Relaxed structures from a DFT study of Sb on Ge's site in GeSe (Pnma)

They can include metastable forms and reference structures, such as a clean host or a free molecule. Learned potentials proposed many of the starting structures, and made any amorphous part.

A periodic cell (Ge23SbSe24, charge +1), relaxed in r2SCAN+rVV10:
48
Lattice="0 -3.7969 -9.0978 0 -11.3908 0 -10.9665 0 -4.5489" pbc="T T T"
Se -9.31 -8.527 -11.484
Se -9.283 -12.247 -11.43
Se -9.266 -4.797 -11.428
Ge -6.829 -8.477 -10.853
Ge -6.759 -12.288 -10.816
Ge -6.753 -4.69 -10.792
Ge -1.406 -12.335 -9.616
Ge -1.342 -8.556 -9.597
Ge -1.39 -4.782 -9.615
Se -7.171 -10.39 -9.177
Se -7.228 -6.609 -9.165
Se -7.165 -2.795 -9.143
Se -3.85 -12.378 -9.036
Se -3.808 -8.582 -9.034
Se -3.843 -4.795 -9.038
Ge -9.644 -10.421 -8.576
Ge -9.653 -2.842 -8.569
Ge -9.704 -6.631 -8.539
Ge -4.134 -2.903 -7.356
Ge -4.147 -10.479 -7.349
Ge -4.138 -6.704 -7.348
Se -9.287 -12.312 -6.902
Se -9.285 -8.535 -6.885
Se -9.302 -4.721 -6.887
Se -1.667 -10.465 -6.749
Se -1.662 -6.662 -6.748
Se -1.64 -2.864 -6.741
Ge -6.803 -12.315 -6.312
Ge -6.794 -8.446 -6.315
Ge -6.801 -4.689 -6.302
Ge -1.331 -12.34 -5.055
Ge -1.326 -8.559 -5.077
Ge -1.329 -4.768 -5.066
Se -7.097 -10.389 -4.621
Se -7.147 -6.589 -4.616
Se -7.157 -2.809 -4.621
Se -3.795 -12.386 -4.489
Se -3.8 -8.588 -4.496
Se -3.8 -4.784 -4.502
Ge -9.634 -6.589 -4.093
Ge -9.637 -2.877 -4.088
Sb -9.674 -10.429 -4.036
Ge -4.124 -10.494 -2.818
Ge -4.151 -6.691 -2.834
Ge -4.144 -2.905 -2.815
Se -1.667 -10.463 -2.186
Se -1.676 -6.659 -2.188
Se -1.668 -2.877 -2.191

A periodic cell (Ge23SbSe24, charge -1), relaxed in r2SCAN+rVV10:
48
Lattice="0 -3.7969 -9.0978 0 -11.3908 0 -10.9665 0 -4.5489" pbc="T T T"
Ge -9.691 -6.07 -13.068
Ge -9.707 -10.459 -12.904
Se -9.279 -12.453 -11.465
Se -9.329 -8.529 -11.279
Ge -6.855 -12.321 -10.868
Ge -6.851 -8.493 -10.87
Se -9.287 -4.792 -10.916
Ge -6.782 -4.736 -10.686
Ge -1.264 -8.56 -9.586
Ge -1.483 -4.783 -9.637
Se -7.01 -10.404 -9.184
Se -7.018 -6.693 -9.052
Se -7.045 -2.782 -9.054
Se -3.716 -12.387 -9.02
Se -3.754 -8.59 -9.004
Se -3.88 -4.798 -8.987
Ge -9.503 -10.301 -8.871
Ge -9.553 -6.604 -8.815
Ge -9.55 -2.908 -8.695
Ge -4.13 -10.517 -7.363
Ge -4.186 -6.744 -7.303
Ge -4.123 -2.86 -7.315
Se -9.084 -12.211 -7.07
Se -9.329 -8.584 -6.97
Se -9.361 -4.737 -6.967
Se -1.669 -10.464 -6.667
Se -1.705 -6.66 -6.683
Se -1.65 -2.889 -6.703
Ge -6.598 -12.342 -6.272
Ge -6.918 -8.463 -6.307
Ge -6.96 -4.684 -6.232
Ge -1.326 -12.379 -5.009
Ge -1.358 -8.548 -4.995
Ge -1.41 -4.772 -4.997
Sb -9.662 -10.998 -4.726
Se -7.076 -10.453 -4.63
Se -7.281 -6.602 -4.591
Se -7.245 -2.745 -4.568
Se -3.837 -12.396 -4.475
Se -3.848 -8.589 -4.465
Se -3.884 -4.79 -4.479
Ge -4.184 -10.493 -2.788
Ge -4.197 -6.706 -2.776
Ge -4.225 -2.907 -2.789
Se -1.699 -10.477 -2.218
Se -1.696 -6.647 -2.181
Se -1.708 -2.874 -2.182
Ge -1.212 -8.553 -0.549

A periodic cell (Ge23SbSe24, atomic moments summing to 0.5 μB), relaxed in r2SCAN+rVV10:
48
Lattice="0 -3.7969 -9.0978 0 -11.3908 0 -10.9665 0 -4.5489" pbc="T T T"
Se -9.303 -8.497 -11.475
Se -9.271 -4.732 -11.474
Se -9.304 -12.236 -11.363
Ge -6.779 -12.273 -10.817
Ge -6.825 -8.471 -10.833
Ge -6.753 -4.692 -10.811
Ge -1.395 -12.357 -9.616
Ge -1.343 -8.553 -9.63
Ge -1.374 -4.78 -9.608
Se -7.21 -6.592 -9.156
Se -7.17 -2.802 -9.157
Se -7.143 -10.368 -9.142
Se -3.842 -12.389 -9.024
Se -3.807 -8.59 -9.039
Se -3.863 -4.791 -9.04
Ge -9.628 -10.418 -8.565
Ge -9.665 -2.834 -8.578
Ge -9.687 -6.622 -8.524
Ge -4.136 -6.699 -7.354
Ge -4.132 -10.485 -7.342
Ge -4.154 -2.918 -7.338
Se -9.264 -12.309 -6.897
Se -9.266 -8.511 -6.854
Se -9.303 -4.707 -6.88
Se -1.646 -6.671 -6.782
Se -1.638 -2.867 -6.761
Se -1.634 -10.479 -6.748
Ge -6.743 -12.315 -6.342
Ge -6.763 -8.471 -6.292
Ge -6.796 -4.699 -6.291
Ge -1.303 -12.355 -5.051
Ge -1.301 -8.563 -5.095
Ge -1.313 -4.769 -5.091
Se -7.063 -10.418 -4.639
Se -7.122 -6.589 -4.585
Se -7.128 -2.8 -4.634
Se -3.799 -12.383 -4.504
Se -3.777 -8.591 -4.503
Se -3.8 -4.796 -4.526
Sb -9.741 -10.387 -4.12
Ge -9.61 -2.842 -4.093
Ge -9.605 -6.607 -4.044
Ge -4.165 -10.498 -2.828
Ge -4.145 -6.695 -2.849
Ge -4.153 -2.907 -2.835
Se -1.678 -10.477 -2.183
Se -1.662 -6.68 -2.2
Se -1.674 -2.877 -2.227

A periodic cell (Ge23SbSe24, atomic moments summing to 0.5 μB), relaxed in r2SCAN+rVV10:
48
Lattice="0 -3.7969 -9.0978 0 -11.3908 0 -10.9665 0 -4.5489" pbc="T T T"
Ge -9.623 -6.592 -12.976
Se -9.259 -12.299 -11.418
Se -9.219 -8.544 -11.395
Se -9.23 -4.825 -11.179
Ge -6.735 -12.32 -10.789
Ge -6.716 -8.526 -10.806
Ge -6.73 -4.735 -10.737
Ge -1.33 -12.34 -9.634
Ge -1.296 -8.573 -9.624
Ge -1.354 -4.795 -9.589
Se -7.106 -10.423 -9.136
Se -7.013 -6.667 -9.083
Se -7.075 -2.802 -9.084
Se -3.786 -12.382 -9.017
Se -3.757 -8.591 -9.001
Se -3.806 -4.805 -8.995
Ge -9.524 -6.591 -8.776
Ge -9.596 -10.391 -8.56
Ge -9.572 -2.837 -8.601
Ge -4.105 -10.497 -7.329
Ge -4.101 -6.717 -7.309
Ge -4.114 -2.902 -7.324
Se -9.311 -4.745 -6.964
Se -9.281 -12.305 -6.881
Se -9.296 -8.505 -6.892
Se -1.623 -10.472 -6.716
Se -1.611 -6.683 -6.719
Se -1.625 -2.865 -6.732
Ge -6.806 -12.322 -6.295
Ge -6.834 -8.478 -6.325
Ge -6.854 -4.678 -6.306
Ge -1.283 -4.767 -5.054
Ge -1.309 -12.362 -5.033
Ge -1.304 -8.577 -5.027
Se -7.093 -10.408 -4.614
Se -7.135 -6.595 -4.63
Se -7.179 -2.804 -4.601
Se -3.791 -12.385 -4.475
Se -3.79 -8.597 -4.477
Se -3.768 -4.795 -4.505
Sb -9.687 -10.342 -4.2
Ge -9.583 -6.612 -4.011
Ge -4.124 -10.495 -2.793
Ge -4.149 -6.689 -2.823
Ge -4.137 -2.917 -2.822
Se -1.652 -10.478 -2.178
Se -1.671 -6.665 -2.215
Se -1.658 -2.872 -2.186

A periodic cell (Ge23SbSe24, charge -1), relaxed in r2SCAN+rVV10:
48
Lattice="0 -3.7969 -9.0978 0 -11.3908 0 -10.9665 0 -4.5489" pbc="T T T"
Ge -9.66 -6.243 -13.066
Ge -9.696 -10.436 -12.857
Se -9.277 -12.375 -11.372
Se -9.307 -8.514 -11.208
Se -9.295 -4.775 -11.002
Ge -6.854 -12.279 -10.831
Ge -6.813 -8.457 -10.811
Ge -6.809 -4.713 -10.701
Ge -1.285 -8.558 -9.576
Ge -1.53 -4.773 -9.638
Se -6.984 -10.361 -9.135
Se -7.063 -2.779 -9.054
Se -3.73 -12.381 -8.99
Ge -9.494 -10.297 -8.95
Se -3.767 -8.582 -8.974
Se -7.034 -6.647 -9.023
Se -3.906 -4.79 -8.952
Ge -9.565 -6.596 -8.747
Ge -9.562 -2.903 -8.661
Ge -4.139 -10.514 -7.332
Ge -4.175 -6.739 -7.264
Ge -4.127 -2.849 -7.284
Se -9.042 -12.194 -7.116
Se -9.374 -8.572 -6.963
Se -9.361 -4.719 -6.922
Se -1.669 -10.456 -6.654
Se -1.687 -6.65 -6.673
Se -1.648 -2.877 -6.692
Ge -6.982 -8.485 -6.276
Ge -6.547 -12.312 -6.214
Ge -6.944 -4.697 -6.225
Ge -1.329 -12.369 -5
Ge -1.369 -8.537 -4.981
Ge -1.392 -4.76 -4.984
Sb -9.73 -11.197 -4.745
Se -7.159 -10.458 -4.59
Se -7.284 -6.596 -4.562
Se -7.208 -2.76 -4.564
Se -3.855 -12.387 -4.477
Se -3.862 -8.581 -4.464
Se -3.878 -4.786 -4.479
Ge -4.223 -10.484 -2.791
Ge -4.218 -6.697 -2.776
Ge -4.252 -2.908 -2.794
Se -1.743 -10.468 -2.201
Se -1.717 -6.646 -2.166
Se -1.735 -2.869 -2.174
Ge -1.224 -8.551 -0.532

A periodic cell (Ge23SbSe24, charge -1), relaxed in r2SCAN+rVV10:
48
Lattice="0 -3.7969 -9.0978 0 -11.3908 0 -10.9665 0 -4.5489" pbc="T T T"
Ge -9.615 -10.493 -12.921
Se -9.19 -12.457 -11.464
Se -9.211 -8.558 -11.288
Se -9.192 -4.828 -11.008
Ge -6.774 -12.347 -10.891
Ge -6.727 -8.524 -10.875
Ge -6.7 -4.767 -10.733
Se -6.912 -10.431 -9.198
Se -6.93 -6.716 -9.08
Se -6.973 -2.823 -9.094
Se -3.631 -12.411 -9.045
Ge -9.415 -10.331 -8.961
Se -3.67 -8.613 -9.026
Se -3.801 -4.82 -9.01
Ge -9.467 -6.652 -8.859
Ge -9.482 -2.969 -8.748
Ge -4.034 -10.542 -7.384
Ge -4.081 -6.767 -7.323
Ge -4.024 -2.88 -7.339
Se -9.014 -12.25 -7.144
Se -9.278 -8.624 -7.021
Se -9.294 -4.782 -7.009
Se -1.571 -10.49 -6.696
Se -1.601 -6.686 -6.717
Se -1.555 -2.915 -6.738
Ge -6.524 -12.37 -6.306
Ge -6.878 -8.529 -6.343
Ge -6.886 -4.738 -6.29
Ge -1.256 -12.405 -5.037
Ge -1.3 -8.573 -5.017
Ge -1.328 -4.798 -5.027
Sb -9.636 -11.145 -4.8
Se -7.053 -10.505 -4.661
Se -7.205 -6.644 -4.637
Se -7.158 -2.799 -4.625
Se -3.782 -12.422 -4.539
Se -3.797 -8.615 -4.527
Se -3.816 -4.817 -4.543
Ge -9.602 -2.41 -4.014
Ge -4.186 -2.935 -2.857
Ge -4.146 -10.518 -2.85
Ge -4.16 -6.727 -2.84
Se -1.66 -10.5 -2.279
Se -1.652 -6.677 -2.234
Se -1.668 -2.905 -2.243
Ge -1.133 -8.582 -0.606
Ge -1.194 -4.792 -0.553
Ge -1.431 -1.011 -0.62

A periodic cell (Ge47SbSe48, atomic moments summing to 0.5 μB), relaxed in r2SCAN+rVV10:
96
Lattice="-10.9665 0 9.0978 10.9665 0 9.0978 0 11.3908 9.0978" pbc="T T T"
Se -1.621 0.948 2.319
Ge -1.359 2.847 4.025
Se 3.899 0.948 4.569
Ge 1.385 0.947 5.079
Ge 1.363 4.737 5.093
Ge -4.118 0.947 6.287
Se 1.617 2.848 6.805
Se 1.621 6.648 6.806
Se -1.617 0.946 6.858
Se -1.613 4.743 6.86
Ge 4.124 2.86 7.371
Ge -1.354 2.846 8.561
Ge -1.348 6.637 8.569
Se -7.082 0.969 9.019
Se 3.869 0.953 9.07
Se -3.865 2.842 9.142
Se 7.072 2.855 9.146
Se 3.87 4.758 9.081
Se -3.862 6.648 9.131
Sb -9.683 1.055 9.478
Ge 1.366 0.949 9.632
Ge 1.365 4.753 9.638
Ge 1.36 8.576 9.688
Ge 6.832 0.943 10.842
Ge -4.123 4.753 10.836
Ge -4.122 8.542 10.844
Ge -4.097 0.951 10.863
Ge 6.839 4.754 10.855
Se 1.623 2.85 11.343
Se -1.6 0.951 11.417
Se -1.613 4.748 11.405
Se 1.633 6.647 11.351
Se -1.607 8.544 11.4
Se -9.354 2.872 11.457
Se 1.616 10.408 11.463
Ge 4.135 2.864 11.892
Ge -6.834 6.638 11.913
Ge 4.146 6.664 11.911
Ge -6.812 2.845 11.96
Ge 4.126 10.421 11.966
Ge -1.351 2.857 13.116
Ge -1.344 6.642 13.111
Ge -1.347 10.426 13.119
Se 3.887 0.954 13.594
Se -7.087 4.75 13.645
Se 3.876 4.758 13.601
Se -7.099 8.541 13.62
Se -3.863 2.852 13.681
Se 7.095 2.851 13.685
Se -3.857 6.649 13.687
Se 7.108 6.645 13.687
Se 3.9 8.524 13.669
Se -3.86 10.436 13.683
Ge 1.391 0.96 14.117
Ge 1.366 4.775 14.147
Ge 1.376 8.561 14.166
Ge -4.124 0.951 15.389
Ge 6.844 4.749 15.395
Ge -4.128 4.754 15.387
Ge -4.115 8.544 15.393
Ge 6.851 8.544 15.39
Se 1.631 2.852 15.844
Se 1.617 6.639 15.89
Se 1.621 10.434 15.897
Se -1.618 0.947 15.966
Se -1.615 4.748 15.958
Se -1.608 8.543 15.967
Se 9.363 8.539 15.955
Ge 4.14 2.904 16.413
Ge -6.831 10.407 16.424
Ge 4.112 6.636 16.463
Ge -6.845 6.657 16.468
Ge 4.125 10.432 16.468
Ge -1.397 2.861 17.66
Ge -1.353 6.644 17.675
Ge -1.356 10.44 17.669
Ge 9.588 10.415 17.675
Se 3.856 4.73 18.178
Se -3.86 6.645 18.238
Se 3.875 8.535 18.174
Se -7.102 8.566 18.177
Se 7.079 10.438 18.232
Se -3.866 10.451 18.243
Ge 1.37 8.539 18.73
Ge 1.35 4.73 18.766
Ge -4.12 8.547 19.942
Se 1.624 10.438 20.437
Se -1.616 4.742 20.51
Se 1.625 6.647 20.45
Se -1.61 8.544 20.506
Ge 4.133 10.429 20.998
Ge -1.352 6.645 22.216
Ge -1.349 10.436 22.22
Se -3.859 10.442 22.782
Ge 1.357 8.534 23.285
Se 1.63 10.465 24.97

A periodic cell (Ge47SbSe48, charge +1), relaxed in r2SCAN+rVV10:
96
Lattice="-10.9665 0 9.0978 10.9665 0 9.0978 0 11.3908 9.0978" pbc="T T T"
Se -1.616 0.946 2.322
Ge -1.364 2.859 4.02
Se 3.856 0.952 4.524
Ge 1.344 0.951 5.104
Ge 1.34 4.745 5.112
Ge -4.12 0.947 6.286
Se 1.624 2.845 6.799
Se 1.63 6.642 6.8
Se -1.623 0.948 6.853
Se -1.625 4.744 6.861
Ge 4.131 2.846 7.368
Ge -1.354 2.842 8.559
Ge -1.362 6.639 8.566
Se -7.082 0.951 9.044
Se 3.858 0.953 9.071
Se -3.856 2.84 9.138
Se 7.091 2.849 9.131
Se 3.854 4.74 9.068
Se -3.86 6.639 9.132
Ge 1.355 0.949 9.647
Ge 1.352 4.727 9.64
Ge 1.357 8.48 9.604
Sb -9.672 0.952 9.652
Ge -4.098 0.946 10.846
Ge 6.838 0.947 10.828
Ge -4.122 4.742 10.835
Ge 6.834 4.751 10.839
Ge -4.132 8.532 10.838
Se 1.629 2.844 11.349
Se 1.63 6.634 11.334
Se -1.611 0.945 11.412
Se -9.33 2.924 11.371
Se -1.627 4.742 11.406
Se -1.63 8.541 11.406
Se 1.637 10.371 11.373
Ge -6.775 2.852 11.942
Ge 4.128 2.852 11.92
Ge -6.829 6.65 11.917
Ge 4.135 6.643 11.918
Ge 4.193 10.444 11.943
Ge -1.362 2.847 13.112
Ge -1.358 6.643 13.104
Ge -1.365 10.426 13.123
Se 3.859 0.951 13.621
Se -7.118 4.747 13.615
Se 3.848 4.749 13.624
Se -7.119 8.542 13.622
Se 3.848 8.546 13.615
Se -3.868 2.849 13.673
Se 7.108 2.845 13.681
Se -3.858 6.643 13.68
Se 7.109 6.639 13.68
Se -3.86 10.44 13.68
Ge 1.364 0.951 14.177
Ge 1.344 4.763 14.191
Ge 1.339 8.547 14.212
Ge -4.154 0.947 15.37
Ge -4.14 4.747 15.377
Ge 6.845 4.744 15.383
Ge -4.124 8.539 15.381
Ge 6.827 8.536 15.376
Se -1.649 0.946 15.946
Se 1.637 2.85 15.89
Se 1.629 6.649 15.899
Se 1.626 10.448 15.896
Se -1.634 4.744 15.955
Se -1.628 8.539 15.959
Se 9.332 8.538 15.957
Ge 4.139 2.891 16.433
Ge -6.829 10.403 16.435
Ge -6.824 6.626 16.46
Ge 4.143 6.67 16.456
Ge 4.132 10.45 16.467
Ge -1.404 2.852 17.64
Ge 9.563 10.43 17.641
Ge -1.364 6.644 17.662
Ge -1.356 10.441 17.656
Se 3.86 4.766 18.152
Se -3.861 6.646 18.231
Se -7.108 8.528 18.156
Se 3.858 8.553 18.165
Se -3.857 10.443 18.236
Se 7.092 10.436 18.23
Ge 1.359 4.818 18.7
Ge 1.356 8.567 18.734
Ge -4.125 8.541 19.933
Se 1.633 6.662 20.431
Se 1.63 10.445 20.448
Se -1.631 4.745 20.503
Se -1.628 8.54 20.503
Ge 4.131 10.441 21.017
Ge -1.358 6.643 22.201
Ge -1.365 10.433 22.211
Se -3.871 10.436 22.772
Ge 1.346 8.529 23.288
Se 1.637 10.442 24.987

A periodic cell (Ge47SbSe48, charge -1), relaxed in r2SCAN+rVV10:
96
Lattice="-10.9665 0 9.0978 10.9665 0 9.0978 0 11.3908 9.0978" pbc="T T T"
Se -1.608 0.936 2.341
Ge -1.279 2.844 4.022
Se 3.91 0.966 4.606
Ge 1.414 4.728 5.047
Ge 1.401 0.96 5.105
Ge -4.103 0.942 6.299
Se 1.647 2.874 6.816
Se 1.647 6.676 6.769
Se -1.601 0.935 6.89
Se -1.579 4.737 6.9
Ge 4.135 2.894 7.381
Ge -1.329 2.834 8.598
Ge -1.307 6.63 8.624
Se -7.078 0.85 9.055
Se 3.897 0.95 9.058
Se 3.875 4.792 9.094
Se -3.842 2.824 9.162
Se 7.14 2.835 9.164
Se -3.838 6.628 9.159
Sb -9.681 0.209 9.345
Ge 1.405 0.955 9.619
Ge 1.378 8.831 9.56
Ge 1.378 4.811 9.751
Ge -4.095 0.934 10.877
Ge 6.861 0.966 10.889
Ge -4.116 4.729 10.86
Ge 6.847 4.736 10.856
Ge -4.113 8.504 10.878
Se 1.682 2.825 11.339
Se -1.586 0.934 11.425
Se -1.592 4.73 11.411
Se -1.613 8.536 11.425
Se -9.339 2.854 11.491
Se 1.644 6.569 11.511
Se 1.567 10.33 11.72
Ge -6.9 2.866 11.949
Ge 4.196 2.877 11.887
Ge -6.794 6.606 11.894
Ge 4.1 6.594 11.975
Ge 4.095 10.423 12.028
Ge -1.312 2.84 13.122
Ge -1.292 6.628 13.116
Ge -1.342 10.428 13.144
Se 3.944 0.955 13.539
Se -7.041 8.526 13.557
Se -3.823 2.842 13.687
Se 7.166 2.846 13.711
Se 3.939 4.681 13.69
Se -7.038 4.786 13.674
Se -3.813 6.623 13.695
Se 7.158 6.625 13.714
Se 3.93 8.496 13.723
Se -3.852 10.426 13.702
Ge 1.446 0.986 14.04
Ge 1.417 4.727 14.155
Ge 1.412 8.497 14.193
Ge -4.131 0.948 15.374
Ge -4.092 4.734 15.407
Ge 6.887 4.734 15.427
Ge -4.096 8.516 15.397
Ge 6.866 8.52 15.401
Se 1.645 2.77 15.866
Se 1.64 6.585 15.92
Se 1.63 10.419 15.907
Se -1.625 0.934 15.964
Se -1.589 4.719 15.986
Se -1.595 8.53 15.981
Se 9.375 8.539 15.991
Ge -6.66 10.412 16.419
Ge 4.121 10.427 16.445
Ge 4.113 2.806 16.476
Ge 4.117 6.567 16.484
Ge -6.849 6.679 16.484
Ge 9.506 10.44 17.649
Ge -1.299 2.827 17.7
Ge -1.325 6.624 17.683
Ge -1.324 10.426 17.682
Se 3.87 4.676 18.202
Se -3.838 6.631 18.245
Se 3.885 8.515 18.152
Se -7.097 8.614 18.17
Se -3.833 10.427 18.258
Se 7.065 10.433 18.277
Ge 1.39 8.509 18.727
Ge 1.367 4.625 18.858
Ge -4.113 8.519 19.954
Se 1.66 6.639 20.447
Se 1.657 10.432 20.413
Se -1.602 4.74 20.515
Se -1.599 8.526 20.519
Ge 4.164 10.426 20.947
Ge -1.304 6.629 22.216
Ge -1.328 10.425 22.223
Se -3.838 10.422 22.786
Ge 1.425 8.48 23.17
Se 1.778 10.459 24.759

A periodic cell (Ge23SbSe24, charge -1), relaxed in r2SCAN+rVV10:
48
Lattice="0 -3.7969 -9.0978 0 -11.3908 0 -10.9665 0 -4.5489" pbc="T T T"
Ge -9.793 -6.68 -12.887
Se -9.074 -12.231 -11.459
Se -9.205 -8.645 -11.406
Ge -7.284 -4.449 -11.205
Se -9.7 -5.09 -10.933
Ge -6.637 -12.236 -10.69
Ge -6.747 -8.4 -10.688
Ge -1.303 -12.402 -9.567
Ge -1.285 -8.549 -9.591
Ge -1.359 -4.783 -9.527
Se -7.2 -2.822 -9.216
Se -7.156 -6.575 -9.051
Se -3.785 -12.399 -9.002
Se -7.066 -10.376 -9.009
Se -3.766 -8.604 -9.026
Se -3.842 -4.79 -9.016
Ge -9.633 -6.685 -8.625
Ge -9.66 -2.776 -8.6
Ge -9.569 -10.397 -8.524
Ge -4.216 -6.731 -7.364
Ge -4.038 -10.496 -7.322
Ge -4.154 -2.908 -7.305
Se -9.311 -12.316 -6.875
Se -9.406 -4.696 -6.944
Se -9.316 -8.612 -6.75
Se -1.56 -10.475 -6.736
Ge -6.821 -8.242 -6.737
Se -1.75 -6.68 -6.686
Se -1.66 -2.895 -6.726
Ge -6.823 -12.379 -6.414
Ge -6.964 -4.529 -6.282
Ge -1.283 -12.395 -5.054
Se -6.64 -10.259 -5.085
Ge -1.228 -8.564 -5.037
Ge -1.388 -4.759 -5.011
Se -7.082 -6.547 -4.755
Se -3.751 -12.41 -4.476
Se -3.87 -4.78 -4.456
Se -7.309 -2.705 -4.512
Se -3.703 -8.588 -4.444
Ge -9.495 -6.647 -4.103
Sb -8.927 -10.574 -3.891
Ge -4.145 -10.509 -2.818
Ge -4.121 -6.713 -2.786
Ge -4.187 -2.894 -2.768
Se -1.667 -10.495 -2.15
Se -1.655 -6.69 -2.131
Se -1.691 -2.855 -2.148

A periodic cell (Ge23SbSe24, charge +1), relaxed in HSE06:
48
Lattice="0 -3.7969 -9.0978 0 -11.3908 0 -10.9665 0 -4.5489" pbc="T T T"
Se -9.306 -8.52 -11.488
Se -9.281 -12.251 -11.433
Se -9.268 -4.781 -11.432
Ge -6.768 -12.287 -10.8
Ge -6.838 -8.476 -10.838
Ge -6.762 -4.686 -10.781
Ge -1.392 -12.348 -9.613
Ge -1.35 -8.565 -9.606
Ge -1.387 -4.778 -9.621
Se -7.175 -10.389 -9.166
Se -7.229 -6.601 -9.155
Se -7.171 -2.795 -9.129
Se -3.837 -12.382 -9.048
Se -3.811 -8.585 -9.043
Se -3.833 -4.797 -9.047
Ge -9.643 -10.417 -8.572
Ge -9.653 -2.834 -8.56
Ge -9.701 -6.626 -8.534
Ge -4.139 -10.484 -7.362
Ge -4.133 -6.707 -7.359
Ge -4.124 -2.905 -7.369
Se -9.282 -12.304 -6.895
Se -9.279 -8.532 -6.881
Se -9.295 -4.716 -6.889
Se -1.673 -10.469 -6.751
Se -1.666 -6.665 -6.752
Se -1.645 -2.873 -6.746
Ge -6.808 -12.315 -6.305
Ge -6.798 -8.443 -6.307
Ge -6.808 -4.687 -6.289
Ge -1.335 -12.348 -5.065
Ge -1.331 -8.564 -5.083
Ge -1.334 -4.773 -5.07
Se -7.116 -10.388 -4.616
Se -7.148 -6.589 -4.608
Se -7.152 -2.804 -4.611
Se -3.796 -12.388 -4.502
Se -3.797 -8.59 -4.505
Se -3.8 -4.786 -4.511
Ge -9.629 -6.585 -4.088
Ge -9.629 -2.869 -4.087
Sb -9.657 -10.421 -4.013
Ge -4.125 -10.497 -2.833
Ge -4.145 -6.694 -2.845
Ge -4.136 -2.906 -2.828
Se -1.68 -10.463 -2.191
Se -1.683 -6.675 -2.184
Se -1.674 -2.875 -2.188

A periodic cell (Ge23SbSe24, net moment 1 μB), relaxed in HSE06:
48
Lattice="0 -3.7969 -9.0978 0 -11.3908 0 -10.9665 0 -4.5489" pbc="T T T"
Se -9.293 -8.482 -11.47
Se -9.273 -4.723 -11.476
Se -9.311 -12.232 -11.349
Ge -6.802 -12.269 -10.801
Ge -6.824 -8.474 -10.819
Ge -6.767 -4.677 -10.805
Ge -1.395 -12.366 -9.629
Ge -1.341 -8.556 -9.636
Ge -1.368 -4.788 -9.613
Se -7.208 -6.582 -9.153
Se -7.145 -10.367 -9.125
Se -3.855 -4.793 -9.052
Se -7.164 -2.795 -9.137
Se -3.836 -12.392 -9.035
Se -3.797 -8.594 -9.046
Ge -9.624 -10.414 -8.569
Ge -9.651 -2.825 -8.572
Ge -9.67 -6.622 -8.519
Ge -4.126 -10.491 -7.353
Ge -4.134 -6.7 -7.367
Ge -4.144 -2.921 -7.355
Se -9.262 -12.3 -6.893
Se -9.263 -8.515 -6.851
Se -9.293 -4.703 -6.879
Se -1.642 -10.481 -6.753
Se -1.656 -6.674 -6.781
Se -1.64 -2.871 -6.767
Ge -6.755 -12.309 -6.331
Ge -6.774 -8.473 -6.286
Ge -6.805 -4.702 -6.269
Ge -1.307 -12.361 -5.062
Ge -1.309 -8.567 -5.102
Ge -1.319 -4.774 -5.095
Se -7.088 -10.413 -4.638
Se -7.133 -6.599 -4.57
Se -7.131 -2.792 -4.622
Se -3.798 -12.384 -4.521
Se -3.777 -8.599 -4.511
Se -3.798 -4.798 -4.536
Sb -9.728 -10.384 -4.106
Ge -9.606 -2.829 -4.088
Ge -9.608 -6.605 -4.026
Ge -4.138 -6.7 -2.859
Ge -4.145 -2.907 -2.852
Ge -4.156 -10.506 -2.838
Se -1.678 -10.486 -2.188
Se -1.666 -6.681 -2.202
Se -1.677 -2.884 -2.232

A periodic cell (Ge23SbSe24, charge -1), relaxed in HSE06:
48
Lattice="0 -3.7969 -9.0978 0 -11.3908 0 -10.9665 0 -4.5489" pbc="T T T"
Ge -9.67 -6.105 -13.054
Ge -9.681 -10.445 -12.868
Se -9.274 -12.432 -11.427
Se -9.309 -8.513 -11.249
Ge -6.835 -8.488 -10.851
Se -9.302 -4.785 -10.922
Ge -6.864 -12.315 -10.846
Ge -6.813 -4.735 -10.678
Ge -1.51 -4.786 -9.662
Ge -1.279 -8.563 -9.612
Se -6.994 -10.392 -9.167
Se -3.714 -12.393 -9.018
Se -3.753 -8.591 -9.008
Se -7.014 -6.69 -9.042
Se -3.893 -4.799 -8.994
Se -7.052 -2.78 -9.044
Ge -9.478 -10.282 -8.871
Ge -9.536 -6.604 -8.8
Ge -9.544 -2.91 -8.679
Ge -4.129 -10.513 -7.368
Ge -4.18 -6.745 -7.307
Ge -4.129 -2.867 -7.317
Se -9.067 -12.193 -7.071
Se -9.347 -8.575 -6.965
Se -9.359 -4.749 -6.968
Se -1.67 -10.466 -6.69
Se -1.705 -6.667 -6.691
Se -1.668 -2.894 -6.713
Ge -6.596 -12.345 -6.263
Ge -6.942 -8.469 -6.298
Ge -6.954 -4.682 -6.229
Ge -1.337 -12.378 -5.037
Ge -1.355 -8.557 -5.009
Ge -1.398 -4.776 -5.013
Sb -9.64 -11.024 -4.744
Se -7.09 -10.457 -4.63
Se -7.277 -6.598 -4.578
Se -7.238 -2.74 -4.572
Se -3.84 -12.388 -4.484
Se -3.833 -8.585 -4.467
Se -3.865 -4.798 -4.475
Ge -4.187 -10.491 -2.799
Ge -4.196 -6.705 -2.776
Ge -4.217 -2.907 -2.805
Se -1.713 -10.477 -2.227
Se -1.715 -6.659 -2.184
Se -1.725 -2.874 -2.205
Ge -1.234 -8.562 -0.557
